Orthorhombic CuSbTe3 from first principles

CuSbTe3 was built from CuAsTe3 (Cmc21) by replacing As by Sb.

Method
Structure relaxed by PBEsol in our DFT code. Relaxed separately: the machine-learned potential MACE-MPA-0, r2SCAN (VASP) and the hybrid HSE06 (our DFT code).

Computing times, on virtual CPUs of a shared AMD EPYC server
Method | k-points | One run
PBEsol (our DFT code) | 8×5×8 | 3.4 min on 1 CPU
r2SCAN (VASP) | 8×5×8 | not given
HSE06 (our DFT code) | 8×5×8 | 2.6 min on 16 CPUs
MACE-MPA-0 | n/a | under 1 s on 1 CPU
One run is the wall time to compute the 10-atom cell from scratch, at fixed geometry with those k-points, plus any analysis of its bands, orbitals and charges, which differs between methods.

Spin-orbit coupling is left out of the properties listed below, though the crystal holds Sb and Te.

Structure
The crystal is orthorhombic (Cmc21). Its primitive cell in extended XYZ format, in Å:
10
Lattice="4.3026 0 0 0 0 7.2708 2.1513 -9.6325 0" pbc="T T T"
Cu 2.151 -8.529 3.655
Cu 4.303 -1.104 0.02
Sb 2.151 -3.053 3.86
Sb 4.303 -6.58 0.224
Te 2.151 -8.458 1.109
Te 4.303 -1.174 4.745
Te 2.151 -4.462 6.544
Te 4.303 -5.171 2.908
Te 2.151 -2.167 0.864
Te 4.303 -7.466 4.5

Cu has 4 Te at 2.53 to 2.55 Å; Sb has 6 Te at 2.99 to 3.17 Å.

Stability
At 0 K, PBEsol finds almost no stiffness against one strain.

Properties
Band gap (eV): PBEsol gives 0.00, r2SCAN gives 0.13
Formation energy (eV/atom): PBEsol gives −0.003, MACE-MPA-0 gives −0.082, r2SCAN gives −0.059, HSE06 gives −0.094
Volume per atom (Å³): PBEsol gives 30.13, MACE-MPA-0 gives 31.88, r2SCAN gives 31.28, HSE06 gives 31.32
Bulk modulus (GPa): MACE-MPA-0 gives 37
Highest TO phonon at Γ (cm⁻¹): PBEsol gives 189, MACE-MPA-0 gives 164

It has no band gap in PBEsol. The hybrid HISS in our DFT code has no result, as its relaxation didn't settle in 14 steps.